Relaxed structures: InAl3O6

In InAl3O6, one In atom in 4 was replaced by Mg, Zn or Cd. All runs used one cell of 40 atoms, in which the atoms and the lattice relaxed.

Mg substituting for In in InAl3O6 (R3), 1 in 4, spin-polarized, relaxed in PBE (VASP):
{"group": "R3", "cell": {"a": 9.965, "c": 13.425}, "sites": [["Al", "3a", 0, 0, 0.1477], ["Al", "3a", 0, 0, 0.3549], ["Al", "3a", 0, 0, 0.8429], ["Al", "9b", 0.0006, 0.4994, 0.1499], ["Al", "9b", 0.0086, 0.5045, 0.3542], ["Al", "9b", 0.1668, 0.8283, 0.1827], ["In", "9b", 0.0022, 0.5012, 0.634], ["Mg", "3a", 0, 0, 0.6378], ["O", "9b", 0.0023, 0.1592, 0.7552], ["O", "9b", 0.0023, 0.1765, 0.0888], ["O", "9b", 0.0044, 0.6621, 0.7566], ["O", "9b", 0.0105, 0.3093, 0.582], ["O", "9b", 0.0138, 0.8178, 0.5835], ["O", "9b", 0.0239, 0.8684, 0.2486], ["O", "9b", 0.1715, 0.0107, 0.422], ["O", "9b", 0.1788, 0.1422, 0.9149]]}

Zn substituting for In in InAl3O6 (R3), 1 in 4, spin-polarized, relaxed in PBE (VASP):
{"group": "R3", "cell": {"a": 9.967, "c": 13.43}, "sites": [["Al", "3a", 0, 0, 0.1482], ["Al", "3a", 0, 0, 0.3552], ["Al", "3a", 0, 0, 0.8425], ["Al", "9b", 0.0021, 0.5006, 0.1498], ["Al", "9b", 0.0067, 0.5034, 0.3544], ["Al", "9b", 0.1678, 0.8313, 0.1818], ["In", "9b", 0.0015, 0.5007, 0.6337], ["O", "9b", 0.0029, 0.1768, 0.0891], ["O", "9b", 0.0038, 0.1612, 0.7565], ["O", "9b", 0.0043, 0.6619, 0.7567], ["O", "9b", 0.0115, 0.3095, 0.5823], ["O", "9b", 0.0122, 0.8161, 0.5838], ["O", "9b", 0.0242, 0.8686, 0.2487], ["O", "9b", 0.1716, 0.0106, 0.4221], ["O", "9b", 0.1798, 0.1431, 0.9148], ["Zn", "3a", 0, 0, 0.6327]]}

Cd substituting for In in InAl3O6 (R3), 1 in 4, spin-polarized, relaxed in PBE (VASP):
{"group": "R3", "cell": {"a": 10.024, "c": 13.478}, "sites": [["Al", "3a", 0, 0, 0.1492], ["Al", "3a", 0, 0, 0.3557], ["Al", "3a", 0, 0, 0.8442], ["Al", "9b", 0.0006, 0.5005, 0.1494], ["Al", "9b", 0.0007, 0.5004, 0.8472], ["Al", "9b", 0.0016, 0.5004, 0.355], ["Cd", "3a", 0, 0, 0.629], ["In", "9b", 0.001, 0.5009, 0.6329], ["O", "9b", 0.0039, 0.6765, 0.0886], ["O", "9b", 0.0048, 0.1769, 0.0896], ["O", "9b", 0.0063, 0.1654, 0.7587], ["O", "9b", 0.0111, 0.3085, 0.5831], ["O", "9b", 0.0131, 0.8026, 0.5815], ["O", "9b", 0.0231, 0.8692, 0.2489], ["O", "9b", 0.1712, 0.0105, 0.4233], ["O", "9b", 0.177, 0.141, 0.9157]]}
